Computed properties of Hf2Si4CGe5 (P3m1)

Hf2Si4CGe5 was modelled from Sn2Si4CGe5 (P3m1; itself made from SiGe by substitution) by replacing Sn by Hf.

How was it computed?
The DFT code relaxed the cell in PBE, with the DFT code's soft PAW datasets, plane waves to 420 eV, Gaussian smearing of 0.1 eV. A copy was also relaxed with the machine-learned potential PET-OMat-S and r2SCAN.

Computing times, on virtual CPUs of a shared Intel Xeon (Granite Rapids) server
Method | k-points | One run
PBE | 9×9×2 | 3 min on 1 CPU
r2SCAN | 9×9×2 | 2.1 min on 1 CPU
PET-OMat-S | n/a | under 1 s on 1 CPU
One run is the wall time to compute the 12-atom cell from scratch, at fixed geometry with those k-points, plus any analysis of its bands, orbitals and charges, which differs between methods.

The cell's proportions changed by 48% as it relaxed. A machine-learned potential finds that this structure, once disturbed, distorts and gains at least 149 meV per atom. The density of states is a broadened average over interpolated bands, and can be 20% or more from the value at the Fermi level itself. The formation energy's elemental references include diamond-cubic C.

What does the calculation predict?
Property | PBE | PET-OMat-S | r2SCAN
Formation energy (eV/atom) | 0.316 | 0.306 | 0.358
Volume per atom (Å³) | 18.57 | 18.81 | 18.96
Density of states within 0.4 eV of E_F (states/eV per atom) | 0.56 | n/a | 0.53

It has no band gap in PBE, and the states at the Fermi level are mainly Hf d, Ge p and Si p.

What is known of its stability?
At 0 K, PET-OMat-S finds it unstable, with imaginary vibration at the zone centre (down to 42i cm⁻¹). In PBE it is unstable against its elements.

Where are the atoms?
Trigonal, P3m1 (No. 156), with a = 3.275 Å, c = 23.996 Å
C 1c (2/3, 1/3, 0.7035)
Si 1b (1/3, 2/3, 0.1513), 1a (0, 0, 0.5204), 1b (1/3, 2/3, 0.6812), 1c (2/3, 1/3, 0.7837)
Ge 1b (1/3, 2/3, 0.0506), 1c (2/3, 1/3, 0.2186), 1a (0, 0, 0.4200), 1b (1/3, 2/3, 0.5792), 1a (0, 0, 0.8486)
Hf 1a (0, 0, 0.9614), 1c (2/3, 1/3, 0.3315)